Relaxed structures: CsRbCd2P2

Biaxial strain was applied to CsRbCd2P2 in the (001) plane. Positive strain is tensile. The atoms and the rest of the lattice relaxed, so that the only stress is the imposed one.

CsRbCd2P2 (P4mm), relaxed in HSE06 (our DFT code):
{"group": "P4mm", "cell": {"a": 4.542, "c": 8.511}, "sites": [["Cd", "2c", 0, 0.5, 0.6394], ["Cs", "1a", 0, 0, 0.9966], ["P", "1a", 0, 0, 0.4587], ["P", "1b", 0.5, 0.5, 0.817], ["Rb", "1b", 0.5, 0.5, 0.3044]]}

CsRbCd2P2 (P4mm), relaxed in LDA (VASP):
{"group": "P4mm", "cell": {"a": 4.417, "c": 8.163}, "sites": [["Cd", "2c", 0, 0.5, 0.6398], ["Cs", "1a", 0, 0, 0.0028], ["P", "1a", 0, 0, 0.4516], ["P", "1b", 0.5, 0.5, 0.8259], ["Rb", "1b", 0.5, 0.5, 0.2957]]}

CsRbCd2P2 (P4mm), relaxed in PBEsol0+SOC (our DFT code):
{"group": "P4mm", "cell": {"a": 4.47, "c": 8.331}, "sites": [["Cd", "2c", 0, 0.5, 0.6396], ["Cs", "1a", 0, 0, 0.9995], ["P", "1a", 0, 0, 0.4566], ["P", "1b", 0.5, 0.5, 0.8202], ["Rb", "1b", 0.5, 0.5, 0.3001]]}

CsRbCd2P2 (P4mm), relaxed in rev-vdW-DF2 (CP2K):
{"group": "P4mm", "cell": {"a": 4.56, "c": 8.389}, "sites": [["Cd", "2c", 0, 0.5, 0.6395], ["Cs", "1a", 0, 0, 0.0012], ["P", "1a", 0, 0, 0.4521], ["P", "1b", 0.5, 0.5, 0.8243], ["Rb", "1b", 0.5, 0.5, 0.2989]]}

CsRbCd2P2 (P4mm), -1.6% biaxial strain in the (001) plane, relaxed in HSE06 (our DFT code):
{"group": "P4mm", "cell": {"a": 4.468, "c": 8.677}, "sites": [["Cd", "2c", 0, 0.5, 0.6393], ["Cs", "1a", 0, 0, 0.9959], ["P", "1a", 0, 0, 0.4586], ["P", "1b", 0.5, 0.5, 0.8166], ["Rb", "1b", 0.5, 0.5, 0.3061]]}

CsRbCd2P2 (P4mm), -1.6% biaxial strain in the (001) plane, relaxed in PBEsol (our DFT code):
{"group": "P4mm", "cell": {"a": 4.399, "c": 8.484}, "sites": [["Cd", "2c", 0, 0.5, 0.6396], ["Cs", "1a", 0, 0, 0.9982], ["P", "1a", 0, 0, 0.4546], ["P", "1b", 0.5, 0.5, 0.8219], ["Rb", "1b", 0.5, 0.5, 0.3017]]}

CsRbCd2P2 (P4mm), -1.6% biaxial strain in the (001) plane, relaxed in r2SCAN (our DFT code):
{"group": "P4mm", "cell": {"a": 4.472, "c": 8.568}, "sites": [["Cd", "2c", 0, 0.5, 0.6393], ["Cs", "1a", 0, 0, 0.0006], ["P", "1a", 0, 0, 0.4564], ["P", "1b", 0.5, 0.5, 0.8188], ["Rb", "1b", 0.5, 0.5, 0.3013]]}

CsRbCd2P2 (P4mm), -1.6% biaxial strain in the (001) plane, relaxed in LDA (VASP):
{"group": "P4mm", "cell": {"a": 4.348, "c": 8.278}, "sites": [["Cd", "2c", 0, 0.5, 0.6396], ["Cs", "1a", 0, 0, 0.0042], ["P", "1a", 0, 0, 0.4506], ["P", "1b", 0.5, 0.5, 0.8264], ["Rb", "1b", 0.5, 0.5, 0.2952]]}

CsRbCd2P2 (P4mm), -1.6% biaxial strain in the (001) plane, relaxed in r2SCAN+D4+SOC (our DFT code):
{"group": "P4mm", "cell": {"a": 4.449, "c": 8.498}, "sites": [["Cd", "2c", 0, 0.5, 0.6394], ["Cs", "1a", 0, 0, 0.0029], ["P", "1a", 0, 0, 0.4549], ["P", "1b", 0.5, 0.5, 0.8208], ["Rb", "1b", 0.5, 0.5, 0.2982]]}

CsRbCd2P2 (P4mm), -1.6% biaxial strain in the (001) plane, relaxed in PBEsol0+SOC (our DFT code):
{"group": "P4mm", "cell": {"a": 4.399, "c": 8.461}, "sites": [["Cd", "2c", 0, 0.5, 0.6395], ["Cs", "1a", 0, 0, 0.9999], ["P", "1a", 0, 0, 0.4559], ["P", "1b", 0.5, 0.5, 0.8203], ["Rb", "1b", 0.5, 0.5, 0.3005]]}

CsRbCd2P2 (P4mm), -1.6% biaxial strain in the (001) plane, relaxed in rev-vdW-DF2 (CP2K):
{"group": "P4mm", "cell": {"a": 4.487, "c": 8.516}, "sites": [["Cd", "2c", 0, 0.5, 0.6394], ["Cs", "1a", 0, 0, 0.0021], ["P", "1a", 0, 0, 0.4512], ["P", "1b", 0.5, 0.5, 0.8244], ["Rb", "1b", 0.5, 0.5, 0.2992]]}

CsRbCd2P2 (P4mm), -0.8% biaxial strain in the (001) plane, relaxed in HSE06 (our DFT code):
{"group": "P4mm", "cell": {"a": 4.504, "c": 8.596}, "sites": [["Cd", "2c", 0, 0.5, 0.6393], ["Cs", "1a", 0, 0, 0.9962], ["P", "1a", 0, 0, 0.4586], ["P", "1b", 0.5, 0.5, 0.8168], ["Rb", "1b", 0.5, 0.5, 0.3054]]}

CsRbCd2P2 (P4mm), -0.8% biaxial strain in the (001) plane, relaxed in PBEsol (our DFT code):
{"group": "P4mm", "cell": {"a": 4.435, "c": 8.415}, "sites": [["Cd", "2c", 0, 0.5, 0.6397], ["Cs", "1a", 0, 0, 0.998], ["P", "1a", 0, 0, 0.4549], ["P", "1b", 0.5, 0.5, 0.8219], ["Rb", "1b", 0.5, 0.5, 0.3015]]}

CsRbCd2P2 (P4mm), -0.8% biaxial strain in the (001) plane, relaxed in r2SCAN (our DFT code):
{"group": "P4mm", "cell": {"a": 4.508, "c": 8.501}, "sites": [["Cd", "2c", 0, 0.5, 0.6394], ["Cs", "1a", 0, 0, 0.0003], ["P", "1a", 0, 0, 0.4567], ["P", "1b", 0.5, 0.5, 0.8187], ["Rb", "1b", 0.5, 0.5, 0.3012]]}

CsRbCd2P2 (P4mm), -0.8% biaxial strain in the (001) plane, relaxed in LDA (VASP):
{"group": "P4mm", "cell": {"a": 4.384, "c": 8.218}, "sites": [["Cd", "2c", 0, 0.5, 0.6397], ["Cs", "1a", 0, 0, 0.0035], ["P", "1a", 0, 0, 0.4511], ["P", "1b", 0.5, 0.5, 0.8262], ["Rb", "1b", 0.5, 0.5, 0.2954]]}

CsRbCd2P2 (P4mm), -0.8% biaxial strain in the (001) plane, relaxed in r2SCAN+D4+SOC (our DFT code):
{"group": "P4mm", "cell": {"a": 4.486, "c": 8.434}, "sites": [["Cd", "2c", 0, 0.5, 0.6395], ["Cs", "1a", 0, 0, 0.0025], ["P", "1a", 0, 0, 0.4553], ["P", "1b", 0.5, 0.5, 0.8207], ["Rb", "1b", 0.5, 0.5, 0.2982]]}

CsRbCd2P2 (P4mm), -0.8% biaxial strain in the (001) plane, relaxed in PBEsol0+SOC (our DFT code):
{"group": "P4mm", "cell": {"a": 4.435, "c": 8.394}, "sites": [["Cd", "2c", 0, 0.5, 0.6396], ["Cs", "1a", 0, 0, 0.9997], ["P", "1a", 0, 0, 0.4562], ["P", "1b", 0.5, 0.5, 0.8203], ["Rb", "1b", 0.5, 0.5, 0.3003]]}

CsRbCd2P2 (P4mm), -0.8% biaxial strain in the (001) plane, relaxed in rev-vdW-DF2 (CP2K):
{"group": "P4mm", "cell": {"a": 4.524, "c": 8.451}, "sites": [["Cd", "2c", 0, 0.5, 0.6395], ["Cs", "1a", 0, 0, 0.0017], ["P", "1a", 0, 0, 0.4516], ["P", "1b", 0.5, 0.5, 0.8244], ["Rb", "1b", 0.5, 0.5, 0.299]]}

CsRbCd2P2 (P4mm), +0.8% biaxial strain in the (001) plane, relaxed in HSE06 (our DFT code):
{"group": "P4mm", "cell": {"a": 4.577, "c": 8.443}, "sites": [["Cd", "2c", 0, 0.5, 0.6395], ["Cs", "1a", 0, 0, 0.9966], ["P", "1a", 0, 0, 0.459], ["P", "1b", 0.5, 0.5, 0.817], ["Rb", "1b", 0.5, 0.5, 0.304]]}

CsRbCd2P2 (P4mm), +0.8% biaxial strain in the (001) plane, relaxed in PBEsol (our DFT code):
{"group": "P4mm", "cell": {"a": 4.507, "c": 8.283}, "sites": [["Cd", "2c", 0, 0.5, 0.6398], ["Cs", "1a", 0, 0, 0.9974], ["P", "1a", 0, 0, 0.4557], ["P", "1b", 0.5, 0.5, 0.8217], ["Rb", "1b", 0.5, 0.5, 0.3012]]}

CsRbCd2P2 (P4mm), +0.8% biaxial strain in the (001) plane, relaxed in r2SCAN (our DFT code):
{"group": "P4mm", "cell": {"a": 4.581, "c": 8.37}, "sites": [["Cd", "2c", 0, 0.5, 0.6395], ["Cs", "1a", 0, 0, 0.9995], ["P", "1a", 0, 0, 0.4577], ["P", "1b", 0.5, 0.5, 0.8183], ["Rb", "1b", 0.5, 0.5, 0.3011]]}

CsRbCd2P2 (P4mm), +0.8% biaxial strain in the (001) plane, relaxed in LDA (VASP):
{"group": "P4mm", "cell": {"a": 4.454, "c": 8.102}, "sites": [["Cd", "2c", 0, 0.5, 0.6398], ["Cs", "1a", 0, 0, 0.002], ["P", "1a", 0, 0, 0.4523], ["P", "1b", 0.5, 0.5, 0.8257], ["Rb", "1b", 0.5, 0.5, 0.2959]]}

CsRbCd2P2 (P4mm), +0.8% biaxial strain in the (001) plane, relaxed in r2SCAN+D4+SOC (our DFT code):
{"group": "P4mm", "cell": {"a": 4.558, "c": 8.311}, "sites": [["Cd", "2c", 0, 0.5, 0.6396], ["Cs", "1a", 0, 0, 0.0014], ["P", "1a", 0, 0, 0.4565], ["P", "1b", 0.5, 0.5, 0.8202], ["Rb", "1b", 0.5, 0.5, 0.2982]]}

CsRbCd2P2 (P4mm), +0.8% biaxial strain in the (001) plane, relaxed in PBEsol0+SOC (our DFT code):
{"group": "P4mm", "cell": {"a": 4.506, "c": 8.265}, "sites": [["Cd", "2c", 0, 0.5, 0.6397], ["Cs", "1a", 0, 0, 0.9991], ["P", "1a", 0, 0, 0.4571], ["P", "1b", 0.5, 0.5, 0.82], ["Rb", "1b", 0.5, 0.5, 0.3]]}

CsRbCd2P2 (P4mm), +0.8% biaxial strain in the (001) plane, relaxed in rev-vdW-DF2 (CP2K):
{"group": "P4mm", "cell": {"a": 4.597, "c": 8.327}, "sites": [["Cd", "2c", 0, 0.5, 0.6396], ["Cs", "1a", 0, 0, 0.0007], ["P", "1a", 0, 0, 0.4527], ["P", "1b", 0.5, 0.5, 0.8242], ["Rb", "1b", 0.5, 0.5, 0.2989]]}

CsRbCd2P2 (P4mm), +1.6% biaxial strain in the (001) plane, relaxed in HSE06 (our DFT code):
{"group": "P4mm", "cell": {"a": 4.613, "c": 8.376}, "sites": [["Cd", "2c", 0, 0.5, 0.6396], ["Cs", "1a", 0, 0, 0.9965], ["P", "1a", 0, 0, 0.4595], ["P", "1b", 0.5, 0.5, 0.8168], ["Rb", "1b", 0.5, 0.5, 0.3036]]}

CsRbCd2P2 (P4mm), +1.6% biaxial strain in the (001) plane, relaxed in PBEsol (our DFT code):
{"group": "P4mm", "cell": {"a": 4.542, "c": 8.22}, "sites": [["Cd", "2c", 0, 0.5, 0.6399], ["Cs", "1a", 0, 0, 0.997], ["P", "1a", 0, 0, 0.4563], ["P", "1b", 0.5, 0.5, 0.8215], ["Rb", "1b", 0.5, 0.5, 0.301]]}

CsRbCd2P2 (P4mm), +1.6% biaxial strain in the (001) plane, relaxed in r2SCAN (our DFT code):
{"group": "P4mm", "cell": {"a": 4.617, "c": 8.307}, "sites": [["Cd", "2c", 0, 0.5, 0.6396], ["Cs", "1a", 0, 0, 0.999], ["P", "1a", 0, 0, 0.4584], ["P", "1b", 0.5, 0.5, 0.818], ["Rb", "1b", 0.5, 0.5, 0.301]]}

CsRbCd2P2 (P4mm), +1.6% biaxial strain in the (001) plane, relaxed in LDA (VASP):
{"group": "P4mm", "cell": {"a": 4.49, "c": 8.045}, "sites": [["Cd", "2c", 0, 0.5, 0.6399], ["Cs", "1a", 0, 0, 0.0012], ["P", "1a", 0, 0, 0.453], ["P", "1b", 0.5, 0.5, 0.8254], ["Rb", "1b", 0.5, 0.5, 0.2961]]}

CsRbCd2P2 (P4mm), +1.6% biaxial strain in the (001) plane, relaxed in r2SCAN+D4+SOC (our DFT code):
{"group": "P4mm", "cell": {"a": 4.594, "c": 8.25}, "sites": [["Cd", "2c", 0, 0.5, 0.6397], ["Cs", "1a", 0, 0, 0.0009], ["P", "1a", 0, 0, 0.4571], ["P", "1b", 0.5, 0.5, 0.8199], ["Rb", "1b", 0.5, 0.5, 0.2983]]}

CsRbCd2P2 (P4mm), +1.6% biaxial strain in the (001) plane, relaxed in PBEsol0+SOC (our DFT code):
{"group": "P4mm", "cell": {"a": 4.542, "c": 8.204}, "sites": [["Cd", "2c", 0, 0.5, 0.6398], ["Cs", "1a", 0, 0, 0.9987], ["P", "1a", 0, 0, 0.4577], ["P", "1b", 0.5, 0.5, 0.8197], ["Rb", "1b", 0.5, 0.5, 0.2998]]}

CsRbCd2P2 (P4mm), +1.6% biaxial strain in the (001) plane, relaxed in rev-vdW-DF2 (CP2K):
{"group": "P4mm", "cell": {"a": 4.633, "c": 8.268}, "sites": [["Cd", "2c", 0, 0.5, 0.6397], ["Cs", "1a", 0, 0, 0.0001], ["P", "1a", 0, 0, 0.4534], ["P", "1b", 0.5, 0.5, 0.8239], ["Rb", "1b", 0.5, 0.5, 0.2988]]}

CsRbCd2P2 (P4mm), +1.6% biaxial strain in the (001) plane, other dimensions held, relaxed in HSE06 (our DFT code):
{"group": "P4mm", "cell": {"a": 4.613, "c": 8.519}, "sites": [["Cd", "2c", 0, 0.5, 0.6394], ["Cs", "1a", 0, 0, 0.9931], ["P", "1a", 0, 0, 0.4615], ["P", "1b", 0.5, 0.5, 0.8139], ["Rb", "1b", 0.5, 0.5, 0.3084]]}

CsRbCd2P2 (P4mm), +1.6% biaxial strain in the (001) plane, other dimensions held, relaxed in PBEsol (our DFT code):
{"group": "P4mm", "cell": {"a": 4.542, "c": 8.351}, "sites": [["Cd", "2c", 0, 0.5, 0.6397], ["Cs", "1a", 0, 0, 0.9941], ["P", "1a", 0, 0, 0.4581], ["P", "1b", 0.5, 0.5, 0.8188], ["Rb", "1b", 0.5, 0.5, 0.3053]]}

CsRbCd2P2 (P4mm), +1.6% biaxial strain in the (001) plane, other dimensions held, relaxed in r2SCAN (our DFT code):
{"group": "P4mm", "cell": {"a": 4.617, "c": 8.423}, "sites": [["Cd", "2c", 0, 0.5, 0.6394], ["Cs", "1a", 0, 0, 0.9967], ["P", "1a", 0, 0, 0.4598], ["P", "1b", 0.5, 0.5, 0.8156], ["Rb", "1b", 0.5, 0.5, 0.3048]]}

CsRbCd2P2 (P4mm), +1.6% biaxial strain in the (001) plane, other dimensions held, relaxed in LDA (VASP):
{"group": "P4mm", "cell": {"a": 4.49, "c": 8.158}, "sites": [["Cd", "2c", 0, 0.5, 0.6397], ["Cs", "1a", 0, 0, 0.9993], ["P", "1a", 0, 0, 0.4543], ["P", "1b", 0.5, 0.5, 0.823], ["Rb", "1b", 0.5, 0.5, 0.2995]]}

CsRbCd2P2 (P4mm), +1.6% biaxial strain in the (001) plane, other dimensions held, relaxed in r2SCAN+D4+SOC (our DFT code):
{"group": "P4mm", "cell": {"a": 4.594, "c": 8.372}, "sites": [["Cd", "2c", 0, 0.5, 0.6395], ["Cs", "1a", 0, 0, 0.9987], ["P", "1a", 0, 0, 0.4585], ["P", "1b", 0.5, 0.5, 0.8175], ["Rb", "1b", 0.5, 0.5, 0.302]]}

CsRbCd2P2 (P4mm), +1.6% biaxial strain in the (001) plane, other dimensions held, relaxed in PBEsol0+SOC (our DFT code):
{"group": "P4mm", "cell": {"a": 4.542, "c": 8.327}, "sites": [["Cd", "2c", 0, 0.5, 0.6396], ["Cs", "1a", 0, 0, 0.9961], ["P", "1a", 0, 0, 0.4593], ["P", "1b", 0.5, 0.5, 0.8172], ["Rb", "1b", 0.5, 0.5, 0.3039]]}

CsRbCd2P2 (P4mm), +1.6% biaxial strain in the (001) plane, other dimensions held, relaxed in rev-vdW-DF2 (CP2K):
{"group": "P4mm", "cell": {"a": 4.633, "c": 8.388}, "sites": [["Cd", "2c", 0, 0.5, 0.6395], ["Cs", "1a", 0, 0, 0.9982], ["P", "1a", 0, 0, 0.4546], ["P", "1b", 0.5, 0.5, 0.8216], ["Rb", "1b", 0.5, 0.5, 0.3021]]}
